Relaxed structures from a DFT study of interstitial B in BaTiO3 (P4mm)

They can include metastable forms and reference structures, such as a clean host or a free molecule. Learned potentials proposed many of the starting structures, and made any amorphous part.

A periodic cell (BBa12O36Ti12, charge +3), relaxed in r2SCAN:
61
Lattice="-3.972 -7.944 -4.1134 3.972 -7.944 4.1134 -7.944 3.972 4.1134" pbc="T T T"
Ti -5.989 -5.977 -2.209
O -5.928 -7.938 -2.072
O -3.92 -9.962 -1.992
O -7.92 -5.955 -2.037
O -3.924 -5.941 -1.999
Ti -2.055 -10.074 -1.851
O -1.976 -7.94 -1.779
Ti -2.058 -5.812 -1.844
Ba -7.599 -3.978 -0.187
O -1.96 -9.991 0.04
O -5.976 -9.902 0.028
Ba -4.042 -7.934 0.01
O -1.967 -5.883 0.039
Ba -4.016 -3.926 0.012
O -2.006 -13.871 0.062
O -5.934 -6.019 0.128
O -2.014 -2.031 0.078
O -5.928 -1.919 0.066
O -9.913 -5.224 0.382
O -9.915 -2.72 0.373
B -9.915 -3.968 0.978
Ti -6.029 -9.96 1.827
Ti -2.064 -1.973 1.941
O -1.899 -11.915 2.042
Ti -2.015 -9.893 1.981
O 0.05 -9.947 2.047
O -1.945 -7.964 2.018
Ti -6.046 -5.946 1.983
Ti -2.061 -5.918 2.011
O 0.047 -5.933 2.048
Ti -6.033 -1.91 1.976
O -7.913 -9.958 2.072
O -3.912 -9.951 2.063
O -7.912 -5.989 2.115
O -3.909 -5.986 2.076
O -5.943 -3.989 2.068
O -1.978 -3.993 2.093
O -7.902 -1.957 2.097
O -3.938 -1.964 2.085
O -5.939 0.048 2.139
O -5.935 -8.051 2.167
Ba 3.644 -7.958 3.913
Ba -4.021 -3.956 4.02
Ba -7.927 -8.016 4.085
Ba -3.994 -7.978 4.062
Ba -0.034 -7.946 4.059
O -1.992 -5.998 4.105
Ba -7.924 -3.96 4.089
Ba -0.024 -4.001 4.084
Ba -3.978 0.047 4.059
Ba -7.938 0.082 4.093
O -5.942 -5.979 4.169
O -5.952 -1.961 4.157
Ti -2.037 -5.894 5.932
Ti -6.032 -5.945 5.993
Ti -6.036 -2.004 5.987
O -5.932 -7.965 6.116
O -5.997 -3.974 6.108
O -1.96 -3.997 6.067
O -5.926 0.022 6.112
O -3.922 -5.955 6.184

A periodic cell (BBa12O36Ti12, charge +1), relaxed in r2SCAN:
61
Lattice="-3.972 -7.944 -4.1134 3.972 -7.944 4.1134 -7.944 3.972 4.1134" pbc="T T T"
Ti -5.981 -5.98 -2.173
O -3.9 -9.923 -2.04
O -5.929 -7.943 -2.015
O -7.89 -5.982 -2.033
O -3.921 -5.95 -1.948
Ti -2.035 -5.846 -1.704
O -1.974 -3.932 -1.742
Ba -0.124 -11.843 -0.045
Ba 0.011 -7.957 0.013
Ba -3.986 -7.937 -0.017
O -9.906 -5.896 0.044
Ba -7.805 -4.063 -0.041
Ba -4.043 -3.935 0.045
Ba 0.037 -3.923 0.041
O -1.954 -13.915 0.092
O -2.006 -9.893 0.102
O -5.941 -5.985 0.125
O -1.97 -5.988 0.119
O -5.984 -1.996 0.124
O -2.01 -1.98 0.125
Ti -5.999 -9.893 1.766
Ti -9.969 -5.85 1.926
Ti -2.05 -9.917 1.958
Ti 1.903 -9.944 1.979
O -5.944 -8.007 2.029
Ti -6.007 -5.962 1.979
Ti -2.074 -1.997 1.98
Ti -6.047 -1.936 1.987
O -1.963 -11.918 2.087
O -7.877 -9.974 2.076
O -3.986 -9.957 2.093
O 0.008 -9.945 2.1
O -9.894 -7.975 2.068
O -1.972 -7.967 2.103
O 1.99 -7.991 2.088
O -7.923 -5.972 2.095
O -3.927 -5.972 2.112
O 0.045 -5.972 2.093
O -5.962 -4.029 2.127
O -1.962 -3.996 2.094
O -9.895 -3.935 2.068
O -3.948 -2.002 2.106
O -5.935 -0.04 2.096
Ti -2.022 -5.94 2.153
O -7.94 -1.975 2.156
B -5.983 -10.413 3.997
Ba -0.017 -7.96 4.095
Ba 3.807 -8.047 4.067
Ba -3.882 -7.874 4.101
O -1.945 -5.998 4.104
Ba -4.036 -3.988 4.091
Ba 0.034 -3.975 4.057
O -1.972 -1.999 4.067
Ba -4.009 0.023 4.062
O -5.966 -6.051 4.235
O -5.945 -1.997 4.207
O -5.954 -9.29 4.485
O -1.947 -4.071 5.958
Ti -2.018 -5.882 6.103
Ti -6 -1.957 6.059
O -3.912 -5.981 6.187

A periodic cell (BBa12O36Ti12, charge -1), relaxed in r2SCAN:
61
Lattice="-3.972 -7.944 -4.1134 3.972 -7.944 4.1134 -7.944 3.972 4.1134" pbc="T T T"
Ti -5.928 -5.979 -2.136
O -5.954 -7.934 -2.002
O -7.94 -5.99 -2.018
O -3.962 -5.957 -2.033
O -1.99 -8.046 -1.896
Ti -1.974 -5.903 -1.917
O -1.997 -3.893 -1.841
Ba -0.155 -11.829 -0.025
Ba -3.972 -7.942 -0.004
O -9.929 -5.912 0.032
Ba -7.811 -4.058 -0.006
Ba -3.979 -3.968 0.023
Ba -0.139 -0.098 -0.016
O -1.994 -13.913 0.1
O -2.032 -9.933 0.127
O -1.983 -5.996 0.077
O -5.93 -5.946 0.07
O -5.948 -1.997 0.098
O -2.021 -1.976 0.139
Ti -5.945 -9.86 1.932
O -5.97 -7.913 1.949
Ti -1.994 -9.92 1.998
Ti -5.936 -5.981 1.992
Ti -9.945 -5.888 1.991
Ti -5.953 -1.97 1.988
Ti -2.005 -2.022 2.032
O -1.995 -11.92 2.1
O -7.934 -9.94 2.112
O -4.006 -9.927 2.132
O -0.029 -9.922 2.091
O -1.992 -7.962 2.099
O 1.974 -7.949 2.084
O -7.947 -5.98 2.087
O -3.976 -5.954 2.1
Ti -1.948 -5.963 2.065
O -0.01 -5.972 2.076
O -5.974 -3.983 2.106
O -1.986 -3.988 2.081
O 1.974 -4.023 2.07
O -7.975 -1.99 2.088
O -3.98 -2.001 2.113
O 0 -2.017 2.08
O -5.963 -0.055 2.089
B -5.974 -10.417 4.125
Ba 0.014 -7.952 4.11
Ba -3.831 -7.854 4.116
O -1.942 -5.981 4.095
Ba -7.929 -3.984 4.112
Ba -3.979 -3.987 4.101
Ba 0.009 -3.978 4.102
O -1.991 -2.021 4.111
Ba -7.925 0.012 4.125
Ba -3.979 0.01 4.085
O -5.963 -9.152 4.241
O -5.967 -6.008 4.197
O -5.951 -2 4.2
O -1.982 -4.068 6.019
Ti -5.968 -6.008 6.094
Ti -5.93 -1.982 6.08
O -3.975 -5.969 6.196
Ti -1.959 -5.881 6.159

A periodic cell (BBa12O36Ti12, atomic moments summing to 0.8 μB), relaxed in r2SCAN:
61
Lattice="-3.972 -7.944 -4.1134 3.972 -7.944 4.1134 -7.944 3.972 4.1134" pbc="T T T"
Ti -5.981 -5.987 -2.166
O -3.928 -9.946 -2.044
O -5.939 -7.935 -2.004
O -7.902 -5.985 -2.029
O -3.937 -5.963 -1.987
O -1.963 -8.011 -1.941
Ti -2.023 -5.916 -1.83
O -1.97 -3.87 -1.719
Ba -0.16 -11.829 -0.047
Ba -3.985 -7.942 -0.018
O -9.911 -5.917 0.027
Ba -7.841 -4.067 -0.029
Ba -4.022 -3.959 0.023
O -1.969 -13.918 0.093
O -2.022 -9.924 0.108
O -5.941 -5.978 0.116
O -1.969 -5.998 0.115
O -5.973 -2.007 0.109
O -2.005 -1.946 0.129
Ti -5.999 -9.89 1.807
Ti 1.921 -9.989 1.994
Ti -2.048 -9.925 1.977
O -5.938 -7.988 2.012
Ti -6 -5.969 1.978
Ti -9.982 -5.894 1.968
Ti -6.026 -1.956 1.979
Ti -2.058 -2.01 1.983
O -1.973 -11.927 2.098
O -7.885 -9.955 2.077
O -3.975 -9.948 2.098
O 0.003 -9.931 2.099
O -1.971 -7.972 2.104
O 2.003 -7.947 2.096
O -7.917 -5.986 2.09
O -3.932 -5.967 2.101
Ti -2.01 -5.952 2.079
O 0.033 -5.974 2.083
O -5.956 -4.02 2.119
O -1.971 -3.985 2.08
O -7.937 -1.995 2.118
O -3.955 -2.006 2.1
O -5.936 -0.05 2.087
B -5.954 -10.278 4.056
Ba -0.014 -7.954 4.089
Ba 3.855 -8.032 4.077
Ba -3.838 -7.846 4.094
O -1.939 -5.978 4.107
Ba -7.932 -3.997 4.125
Ba -4.02 -4 4.091
Ba 0.005 -3.993 4.062
O -1.971 -2.012 4.076
Ba -7.913 0.024 4.14
Ba -4.012 0.012 4.07
O -5.961 -6.036 4.227
O -5.948 -2.003 4.194
O -5.968 -9.11 4.482
O -1.952 -4.054 6.014
Ti -2.013 -5.883 6.126
Ti -5.995 -1.995 6.055
O -3.916 -5.969 6.189
O -5.938 -0.041 6.188

A periodic cell (BBa12O36Ti12, charge +3), relaxed in r2SCAN:
61
Lattice="-3.972 -7.944 -4.1134 3.972 -7.944 4.1134 -7.944 3.972 4.1134" pbc="T T T"
Ba -4.06 -7.944 -3.687
Ti -5.948 -5.905 -2.126
O -3.935 -9.987 -1.967
O -1.977 -7.879 -1.993
O -3.982 -5.875 -1.978
O -5.976 -7.944 -1.949
Ba -3.955 -7.92 -0.051
Ba -3.973 -3.958 -0.064
Ba -0.002 -11.923 0.005
Ba -7.983 -3.966 -0.005
Ba -0.021 -3.967 0.014
O -1.975 -13.896 0.133
O -5.977 -9.928 0.121
O -1.986 -9.942 0.116
O -9.945 -5.97 0.124
O -6.001 -5.962 0.082
O -1.981 -5.932 0.099
O -5.993 -1.951 0.082
O -1.965 -1.961 0.123
Ti -1.99 -9.922 1.938
Ti -5.827 -9.797 1.936
Ti -2.049 -5.983 1.926
Ti -6.044 -5.939 1.894
Ti -6.023 -1.997 1.896
Ti 1.866 -9.877 1.954
Ti -9.939 -6.054 1.964
Ti 1.837 -6.052 1.966
O -3.993 -6.011 2.04
O -6.004 -3.964 2.014
Ti -9.898 -1.978 1.961
Ti -2.041 -2.003 1.968
O -5.863 -11.911 2.124
O -2.044 -11.904 2.12
O -0.009 -9.97 2.083
O -3.984 -9.878 2.09
O -9.812 -7.989 2.121
O -6.07 -7.972 2.091
O -1.968 -7.942 2.086
O 1.801 -7.934 2.137
O -7.933 -5.951 2.101
O -0.006 -5.908 2.091
O -2.018 -3.964 2.088
O -7.938 -1.963 2.094
O -4.003 -1.943 2.05
O -6.069 0.035 2.105
O -9.8 0.121 2.118
O -3.991 1.956 2.103
Ba -4.083 -3.976 3.739
Ba -7.983 -3.968 4.048
Ba -0.011 -7.957 4.092
Ba -4.001 -7.902 4.074
Ba -0.012 -3.98 4.058
Ba -4 -0.036 4.07
O -5.971 -9.892 4.228
O -2.001 -5.967 4.236
O -5.941 -5.919 4.235
O -5.945 -2.008 4.251
Ti -1.855 -6.083 6.056
O -3.829 -5.233 6.217
B -3.261 -3.963 6.218
O -3.825 -2.694 6.219

A periodic cell (BBa26O78Ti26, charge +3), relaxed in r2SCAN:
131
Lattice="11.9159 3.972 0 0 11.9159 -4.1134 3.972 0 12.3402" pbc="T T T"
Ti 1.954 9.926 -2.181
Ti 5.916 9.897 -2.223
Ti 9.93 9.885 -2.193
Ti 9.93 13.876 -2.207
O 7.935 9.907 -2.069
O 5.92 11.934 -2.091
O 7.94 13.946 -2.067
O 1.977 7.949 -2.012
O 5.937 7.96 -2.02
O 3.963 9.934 -2.025
O 11.91 9.938 -2.014
O 1.966 11.931 -2.03
O 9.929 11.935 -2.05
O 11.909 13.909 -2.017
Ba 7.854 11.918 -0.389
Ba 3.975 7.948 -0.055
Ba 11.925 7.937 -0.053
Ba 7.924 7.951 -0.063
Ba 3.937 11.926 -0.084
Ba 11.919 11.907 -0.066
Ba 3.97 3.997 -0.039
Ba 7.937 3.98 -0.045
O 1.968 2.014 0.109
O 5.946 2.017 0.076
O 1.99 5.974 0.118
O 5.961 5.99 0.13
O 9.914 5.979 0.118
O 1.975 9.931 0.119
O 9.925 9.922 0.123
O 5.975 9.97 0.148
O 9.932 13.917 0.132
Ti 1.968 2.008 1.943
Ti 5.92 2.016 1.894
Ti 9.917 5.893 1.946
Ti 10.086 9.794 1.948
Ti 1.994 9.93 1.946
Ti 2.063 5.968 1.95
Ti 5.996 5.968 1.956
Ti 5.829 9.993 1.974
Ti 10.076 14.039 1.951
O 3.968 2.006 2.088
O 2.002 3.992 2.104
O 5.938 4 2.095
O 9.936 3.995 2.09
O 3.981 6.02 2.107
O 7.939 5.95 2.119
O 11.896 6.009 2.101
O 1.953 7.956 2.111
O 6.078 8.04 2.124
O 9.822 7.986 2.121
O 3.963 9.887 2.097
O 11.915 9.901 2.104
O 8.097 10.654 2.106
O 2.006 11.905 2.11
B 8.676 11.915 2.112
O 10.042 11.915 2.133
O 8.103 13.179 2.108
O 11.919 13.938 2.109
O 5.765 11.913 2.164
Ba 11.929 3.999 4.033
Ba 3.967 3.961 4.078
Ba 7.917 3.959 4.056
Ba 3.973 7.932 4.104
Ba 7.915 7.947 4.132
Ba 11.928 7.932 4.099
Ba 3.932 11.916 4.147
Ba 11.935 11.908 4.128
O 1.972 1.982 4.228
O 5.958 5.941 4.239
O 9.918 5.947 4.231
O 9.909 9.931 4.229
O 13.907 9.92 4.225
O 9.912 13.901 4.229
O 13.898 13.899 4.233
O 5.976 1.952 4.261
O 5.961 9.931 4.257
Ba 7.812 11.914 4.543
Ti 5.801 1.91 6.093
Ti 5.946 5.91 6.077
Ti 13.824 5.946 6.066
Ti 9.882 6.015 6.063
Ti 5.894 9.876 6.121
Ti 9.927 9.931 6.078
Ti 13.894 9.908 6.064
Ti 9.932 13.919 6.076
Ti 13.884 13.891 6.073
O 3.965 2.018 6.212
O 6.075 3.895 6.236
O 9.824 3.929 6.234
O 3.99 5.896 6.215
O 11.902 5.903 6.212
O 7.949 5.965 6.218
O 5.935 7.918 6.23
O 9.942 7.918 6.21
O 13.874 7.921 6.216
O 3.962 9.912 6.228
O 11.913 9.919 6.208
O 9.925 11.915 6.24
O 13.906 11.899 6.214
O 11.909 13.896 6.215
O 7.946 9.889 6.262
O 5.914 11.913 6.287
Ba 3.963 3.962 8.2
Ba 11.923 3.987 8.232
Ba 3.955 7.912 8.19
Ba 7.919 7.931 8.198
Ba 11.912 7.936 8.194
Ba 7.917 11.919 8.23
Ba 11.906 11.904 8.157
Ba 7.924 3.971 8.253
O 5.952 5.941 8.341
O 9.927 5.954 8.329
O 13.893 5.955 8.342
O 5.934 9.91 8.329
O 9.916 9.907 8.297
O 13.907 9.912 8.317
O 13.906 13.906 8.31
O 5.963 1.984 8.364
Ti 5.908 2.034 10.231
Ti 5.943 5.975 10.177
Ti 9.915 5.954 10.163
Ti 13.876 5.954 10.183
O 3.958 1.998 10.342
O 5.937 3.979 10.348
O 9.942 3.992 10.328
O 13.889 3.974 10.336
O 7.941 5.954 10.322
O 11.912 5.982 10.332
O 13.905 7.952 10.325
O 7.937 2.021 10.375
Ba 3.962 0.004 12.306

A periodic cell (BBa12O36Ti12, charge +3), relaxed in HSE06:
61
Lattice="-3.972 -7.944 -4.1134 3.972 -7.944 4.1134 -7.944 3.972 4.1134" pbc="T T T"
Ba -4.068 -7.954 -3.688
Ti -5.948 -5.891 -2.156
O -3.916 -9.983 -1.972
O -5.962 -7.945 -1.955
O -1.984 -7.854 -1.998
O -3.987 -5.874 -1.981
Ba -3.956 -7.911 -0.07
Ba -3.981 -3.963 -0.07
Ba -0.003 -11.925 -0.003
Ba -7.983 -3.971 -0.01
Ba -0.041 -3.971 0.006
O -5.956 -9.915 0.129
O -1.983 -9.941 0.137
O -6.008 -5.961 0.107
O -1.992 -5.93 0.125
O -6.001 -1.95 0.112
O -1.974 -13.89 0.154
O -9.933 -5.986 0.154
O -1.971 -1.962 0.16
Ti -2.002 -9.912 1.913
Ti 1.835 -9.881 1.936
Ti -5.811 -9.788 1.903
Ti -9.948 -6.089 1.942
Ti 1.808 -6.069 1.948
Ti -2.071 -5.986 1.909
Ti -6.06 -5.932 1.879
Ti -9.899 -1.995 1.944
Ti -6.038 -1.999 1.883
O -6.005 -3.961 2.024
Ti -2.066 -2.007 1.956
O -5.826 -11.911 2.121
O -2.045 -11.902 2.121
O -0.017 -9.972 2.085
O -3.98 -9.869 2.09
O -9.812 -7.99 2.125
O -6.066 -7.982 2.092
O -1.971 -7.942 2.079
O 1.789 -7.932 2.147
O -3.989 -6.007 2.053
O -7.926 -5.945 2.109
O -0.004 -5.907 2.087
O -2.027 -3.962 2.102
O -7.936 -1.963 2.103
O -4.004 -1.947 2.066
O -6.066 0.045 2.109
O -9.802 0.15 2.13
O -3.988 1.948 2.103
Ba -4.091 -3.978 3.74
Ba -8.003 -3.968 4.027
Ba -0.011 -3.976 4.035
Ba -0.011 -7.964 4.081
Ba -4.006 -7.9 4.069
Ba -3.995 -0.038 4.053
O -1.982 -5.983 4.246
O -5.96 -9.882 4.263
O -5.953 -5.912 4.261
O -5.954 -2.016 4.277
Ti -1.837 -6.091 6.027
O -3.789 -5.221 6.218
B -3.217 -3.965 6.22
O -3.781 -2.707 6.222

A periodic cell (BBa12O36Ti12, charge +2, net moment 1 μB), relaxed in HSE06:
61
Lattice="-3.972 -7.944 -4.1134 3.972 -7.944 4.1134 -7.944 3.972 4.1134" pbc="T T T"
Ti -6.004 -5.977 -2.247
O -5.919 -7.897 -2.076
O -3.893 -9.959 -1.984
O -7.919 -5.954 -2.038
O -3.92 -5.926 -2.005
Ti -2.067 -10.087 -1.845
O -1.962 -7.944 -1.762
Ti -2.083 -5.802 -1.838
Ba -7.59 -3.979 -0.204
O -1.962 -10.028 0.028
Ba -4.05 -7.917 -0.001
O -1.97 -5.851 -0.026
Ba -4.025 -3.936 0.019
O -2.006 -13.871 0.051
O -5.98 -9.871 0.05
O -2.014 -2.009 0.066
O -5.928 -1.92 0.085
O -5.949 -6.03 0.166
O -9.897 -5.216 0.399
O -9.901 -2.746 0.384
B -9.9 -3.974 0.996
Ti -6.041 -9.956 1.821
Ti -2.084 -2.016 1.925
O -1.901 -11.953 2.047
O 0.055 -9.958 2.047
Ti -2.031 -9.875 1.959
O -1.942 -8.047 1.995
Ti -2.056 -5.954 2.034
Ti -6.034 -5.929 1.981
O 0.057 -5.932 2.043
Ti -6.045 -1.894 1.955
O -7.906 -9.96 2.077
O -3.896 -9.965 2.056
O -7.888 -6.005 2.142
O -3.944 -5.997 2.094
O -5.941 -3.993 2.071
O -1.982 -3.876 2.085
O -7.869 -1.945 2.101
O -3.939 -1.945 2.084
O -5.925 -8.078 2.199
O -5.938 0.041 2.153
Ba 3.647 -7.959 3.917
Ba -4.019 -3.961 4.002
Ba -3.972 0.046 4.044
Ba -7.936 -8.004 4.081
Ba -3.998 -7.967 4.054
Ba -0.031 -7.956 4.061
Ba -7.922 -3.958 4.072
Ba -0.045 -4.001 4.075
Ba -7.963 0.067 4.087
O -5.938 -5.962 4.205
O -1.993 -6.003 4.158
O -5.945 -1.972 4.177
Ti -2.047 -5.887 5.935
Ti -6.05 -5.95 5.999
O -1.956 -3.989 6.041
Ti -6.042 -2.011 5.974
O -5.924 -7.957 6.092
O -5.998 -3.966 6.115
O -5.925 0.024 6.092
O -3.912 -5.952 6.203

A periodic cell (BBa12O36Ti12, charge +1), relaxed in HSE06:
61
Lattice="-3.972 -7.944 -4.1134 3.972 -7.944 4.1134 -7.944 3.972 4.1134" pbc="T T T"
Ti -5.999 -5.978 -2.193
O -3.867 -9.923 -2.049
O -5.912 -7.94 -2.012
O -7.867 -5.991 -2.04
O -3.9 -5.946 -1.893
Ti -2.067 -5.824 -1.655
O -1.978 -3.934 -1.671
Ba -0.144 -11.835 -0.068
Ba -7.814 -4.067 -0.081
Ba 0.003 -7.956 0.009
Ba -3.996 -7.94 -0.021
Ba 0.035 -3.908 0.039
O -1.93 -13.919 0.117
O -1.996 -9.899 0.128
O -5.946 -5.97 0.149
O -1.962 -6.002 0.135
O -9.897 -5.899 0.065
Ba -4.065 -3.909 0.052
O -5.995 -2.007 0.158
O -1.991 -1.962 0.154
Ti -6.009 -9.875 1.744
Ti -2.074 -9.911 1.937
Ti -9.982 -5.818 1.896
Ti 1.874 -9.949 1.974
O -5.932 -8.021 2.011
Ti -6.041 -5.937 1.954
Ti -2.099 -1.972 1.97
Ti -6.086 -1.917 1.98
O -1.96 -11.924 2.086
O -7.851 -9.987 2.056
O -3.972 -9.965 2.082
O 0.016 -9.953 2.109
O -1.971 -7.982 2.114
O 2.002 -8.011 2.089
O -7.908 -5.977 2.098
O -3.902 -5.977 2.122
O 0.069 -5.98 2.098
Ti -2.054 -5.922 2.146
O -5.957 -4.053 2.136
O -1.952 -4.017 2.095
O -9.893 -3.932 2.066
O -3.925 -2.007 2.109
O -5.922 -0.064 2.091
O -7.931 -1.974 2.177
B -5.972 -10.351 3.972
Ba 3.807 -8.044 4.038
Ba 0.03 -3.973 4.034
Ba -4.021 0.031 4.046
Ba -0.019 -7.961 4.069
Ba -3.891 -7.871 4.078
O -1.942 -6.024 4.105
Ba -4.052 -3.987 4.09
O -1.957 -2.009 4.06
O -5.944 -2.008 4.222
O -5.968 -6.074 4.275
O -5.976 -9.281 4.55
O -1.933 -4.098 5.944
Ti -2.036 -5.872 6.047
Ti -6.017 -1.949 6.033
O -3.88 -5.994 6.18
O -5.913 -0.054 6.177

A periodic cell (BBa12O36Ti12, charge -1), relaxed in HSE06:
61
Lattice="-3.972 -7.944 -4.1134 3.972 -7.944 4.1134 -7.944 3.972 4.1134" pbc="T T T"
Ti -5.936 -5.99 -2.171
O -5.952 -7.927 -1.982
O -7.934 -5.994 -2.008
O -3.977 -5.962 -1.992
Ti -1.976 -5.924 -1.977
O -1.988 -8.085 -1.893
O -1.986 -3.813 -1.668
Ba -0.158 -11.825 -0.074
Ba -3.972 -7.959 -0.042
Ba -7.883 -4.047 -0.038
Ba -3.991 -3.948 0.004
O -1.981 -13.92 0.13
O -5.952 -5.958 0.12
O -1.982 -6.034 0.125
O -9.923 -5.941 0.1
O -5.979 -2.011 0.126
O -2.024 -9.955 0.15
O -2.007 -1.909 0.18
Ti -5.932 -9.855 1.868
Ti -1.929 -5.972 1.941
Ti -9.937 -5.899 1.946
Ti -5.938 -5.943 1.933
Ti -1.989 -9.939 1.965
O -5.967 -7.987 1.988
Ti -2.002 -2.014 1.997
Ti -5.981 -1.937 1.954
O -2.002 -11.923 2.11
O -4 -9.934 2.094
O -0.047 -9.92 2.105
O -1.995 -7.963 2.106
O 1.979 -7.93 2.114
O -7.945 -6.004 2.096
O -3.997 -5.977 2.099
O -0.032 -5.982 2.08
O -5.98 -4.039 2.117
O -1.999 -4.007 2.062
O 1.965 -4.042 2.091
O -7.947 -2.008 2.128
O -3.991 -2.016 2.098
O -0.01 -2.024 2.086
O -5.96 -0.075 2.1
Ba -3.822 -7.837 4.049
Ba -0.001 -3.994 4.046
B -5.964 -10.208 4.095
Ba 0.014 -7.953 4.075
Ba 3.905 -8.024 4.066
Ba -7.913 -4.008 4.101
Ba -3.981 -3.991 4.059
O -1.998 -2.049 4.087
Ba -7.906 0.024 4.118
Ba -3.986 0.004 4.056
O -1.945 -5.993 4.194
O -5.956 -2.016 4.212
O -5.964 -6.024 4.267
O -5.962 -8.987 4.528
Ti -1.962 -5.869 6.044
O -1.968 -4.077 6.048
Ti -5.905 -2.003 6.032
Ti -5.948 -6.02 6.095
O -3.951 -5.964 6.203
O -3.98 -2.008 6.175

A periodic cell (BBa12O36Ti12, net moment 1 μB), relaxed in HSE06:
61
Lattice="-3.972 -7.944 -4.1134 3.972 -7.944 4.1134 -7.944 3.972 4.1134" pbc="T T T"
Ti -5.985 -5.994 -2.18
O -3.917 -9.953 -2.041
O -5.926 -7.933 -1.992
O -7.885 -5.991 -2.017
O -3.921 -5.966 -1.958
O -1.955 -8.038 -1.937
Ti -2.031 -5.899 -1.823
O -1.972 -3.843 -1.68
Ba -0.187 -11.83 -0.074
Ba -7.861 -4.063 -0.065
Ba -3.986 -7.954 -0.037
Ba -4.029 -3.942 0.011
O -1.956 -13.925 0.129
O -2.013 -9.931 0.148
O -5.939 -5.965 0.14
O -9.908 -5.925 0.069
O -5.98 -2.016 0.14
O -1.962 -6.011 0.155
O -1.995 -1.926 0.167
Ti -6.003 -9.874 1.786
Ti -6.021 -5.956 1.946
Ti -10.001 -5.884 1.907
Ti 1.892 -9.995 1.979
Ti -2.067 -9.929 1.954
O -5.924 -8.002 1.996
Ti -2.025 -5.946 2.008
Ti -2.075 -2.002 1.972
Ti -6.047 -1.945 1.958
O -1.967 -11.927 2.107
O -7.855 -9.963 2.067
O -3.968 -9.955 2.106
O 0.007 -9.925 2.112
O -1.972 -7.972 2.123
O 2.009 -7.933 2.102
O -7.896 -5.998 2.091
O -3.911 -5.97 2.113
O 0.044 -5.976 2.095
O -5.955 -4.038 2.127
O -1.964 -3.997 2.087
O -7.934 -1.996 2.136
O -3.937 -2.014 2.109
O -5.938 -0.077 2.09
Ba 3.856 -8.029 4.044
Ba 0.008 -3.992 4.041
Ba -4.024 0.008 4.048
B -5.954 -10.229 4.076
Ba -0.016 -7.955 4.074
Ba -3.843 -7.843 4.063
Ba -7.942 -4.007 4.109
Ba -4.036 -3.993 4.074
O -1.96 -2.019 4.093
Ba -7.916 0.037 4.123
O -1.938 -5.993 4.16
O -5.957 -2.012 4.219
O -5.965 -6.049 4.268
O -5.975 -9.077 4.512
Ti -2.022 -5.868 6.029
O -1.937 -4.062 6.027
Ti -6.014 -2 6.031
O -3.892 -5.968 6.188
O -5.933 -0.05 6.191

A periodic cell (BBa12O36Ti12, charge +3), relaxed in DD-RSH-CAM:
61
Lattice="-3.972 -7.944 -4.1134 3.972 -7.944 4.1134 -7.944 3.972 4.1134" pbc="T T T"
Ba -4.073 -7.956 -3.697
Ti -5.954 -5.889 -2.159
O -3.91 -9.986 -1.981
O -5.964 -7.95 -1.962
O -1.987 -7.843 -2.003
O -3.993 -5.877 -1.987
Ba -3.957 -7.91 -0.084
Ba -3.988 -3.965 -0.073
Ba -0.005 -11.927 -0.006
Ba -7.983 -3.97 -0.006
Ba -0.048 -3.967 -0.002
O -5.944 -9.91 0.129
O -1.986 -9.942 0.142
O -6.01 -5.959 0.11
O -1.999 -5.928 0.134
O -6.005 -1.951 0.121
O -1.98 -13.89 0.158
O -9.924 -5.993 0.164
O -1.983 -1.964 0.171
Ti -2.013 -9.911 1.909
Ti 1.805 -9.879 1.939
Ti -5.8 -9.786 1.895
Ti -9.947 -6.095 1.941
Ti -2.077 -5.988 1.91
Ti -6.06 -5.934 1.874
Ti -9.903 -1.995 1.944
Ti -6.042 -1.998 1.881
Ti 1.785 -6.07 1.951
O -6.01 -3.962 2.024
Ti -2.073 -2.009 1.959
O -5.791 -11.91 2.111
O -2.045 -11.902 2.114
O -0.03 -9.961 2.085
O -3.974 -9.864 2.088
O -9.826 -7.995 2.126
O -6.056 -7.983 2.086
O -1.981 -7.939 2.073
O -7.926 -5.953 2.106
O -3.993 -6.001 2.055
O -0.013 -5.915 2.082
O -2.033 -3.962 2.103
O -7.938 -1.958 2.103
O -4.007 -1.954 2.07
O -6.055 0.046 2.107
O -9.817 0.161 2.134
O -3.98 1.944 2.104
O 1.799 -7.932 2.152
Ba -4.103 -3.98 3.75
Ba -8.012 -3.969 4.017
Ba -0.014 -3.974 4.027
Ba -0.019 -7.966 4.084
Ba -4.009 -7.896 4.074
Ba -3.994 -0.041 4.051
O -5.953 -9.874 4.274
O -1.972 -5.989 4.253
O -5.963 -5.909 4.276
O -5.961 -2.019 4.294
Ti -1.826 -6.093 6.024
O -3.74 -5.21 6.22
B -3.172 -3.964 6.22
O -3.733 -2.716 6.222
